Relaxed structures: BiTeCl

Sheets with different numbers of (0001) layers were taken from layered BiTeCl, stacked as in the bulk. Indices refer to the conventional cell of the ordered crystal (P63mc). Each sheet stands free in vacuum, and its atoms and in-plane lattice relaxed.

A sheet of BiTeCl (P63mc), 3 layers, relaxed in PBE+D3(BJ) (GPAW):
9
Lattice="4.2472 0 0 -2.1236 3.6782 0 0 0 28.9108" pbc="T T F"
Cl 0 0 6.509
Bi 0 2.452 8.136
Te 2.124 1.226 9.91
Cl 0 0 12.778
Bi 2.124 1.226 14.392
Te 0 2.452 16.162
Cl 0 0 19.033
Bi 0 2.452 20.645
Te 2.124 1.226 22.422

A sheet of BiTeCl (P63mc), 4 layers, relaxed in PBE+D3(BJ) (GPAW):
12
Lattice="4.2487 0 0 -2.1243 3.6795 0 0 0 35.1402" pbc="T T F"
Cl 0 0 6.51
Bi 0 2.453 8.14
Te 2.124 1.226 9.911
Cl 0 0 12.765
Bi 2.124 1.226 14.393
Te 0 2.453 16.159
Cl 0 0 19.001
Bi 0 2.453 20.628
Te 2.124 1.226 22.394
Cl 0 0 25.261
Bi 2.124 1.226 26.881
Te 0 2.453 28.65
